Tl2FeSnTe4 (I-42m)

Tl2FeSnTe4 was built from Tl2MnSnTe4 (I-42m) by replacing Mn by Fe.

The geometry is from r2SCAN (VASP, 500 eV cutoff) under symmetry constraints. Single-point runs followed with the hybrid HSE06 (VASP). Values from PBEsol (VASP) follow a separate relaxation.

Computing times, on virtual CPUs of a shared Intel Xeon server
Method | k-points | One run
r2SCAN (VASP) | 5×4×4 | 11 min on 16 CPUs
PBEsol (VASP) | 5×4×4 | 4.6 min on 16 CPUs
HSE06 (VASP) | 3×2×2 | 24 min on 16 CPUs
One run is the wall time to compute the 16-atom cell from scratch, at fixed geometry with those k-points, plus any analysis of its bands, orbitals and charges, which differs between methods.

Spin-orbit coupling is left out of the properties listed below, though the crystal holds Te and Tl. Bulk Tl2FeSnTe4 was computed with one antiparallel order, which can lower its symmetry. At its relaxed geometry under PBEsol, the parallel order ends within 15 meV per magnetic atom, so the true order is left open.

The crystal is tetragonal (I-42m). Its 16-atom cell in fractional coordinates:
a, b, c = 7.084, 8.609, 8.609 Å; α, β, γ = 90°, 90°, 90°
Fe 0 0 0
Fe 0.5 0.5 0.5
Sn 0.5 0 0
Sn 0 0.5 0.5
Te 0.7642 0.8292 0.8292
Te 0.2358 0.1708 0.8292
Te 0.7642 0.1708 0.1708
Te 0.7358 0.3292 0.6708
Te 0.2642 0.3292 0.3292
Te 0.7358 0.6708 0.3292
Te 0.2642 0.6708 0.6708
Te 0.2358 0.8292 0.1708
Tl 0 0.5 0
Tl 0 0 0.5
Tl 0.5 0 0.5
Tl 0.5 0.5 0

Fe has 4 Te at 2.67 Å; Sn has 4 Te at 2.80 Å.

Band gap (eV): r2SCAN gives 0.15, HSE06 gives 1.19, PBEsol gives 0.00
Formation energy (eV/atom): r2SCAN gives −0.246, PBEsol gives −0.089
Volume per atom (Å³): r2SCAN gives 32.81, PBEsol gives 30.13

PBEsol+DMFT in the program w2dynamics has no result, as it moved more charge than its fixed density allows.

At 0 K, the machine-learned potential MACE-MPA-0 finds a vibration that is very soft or unstable.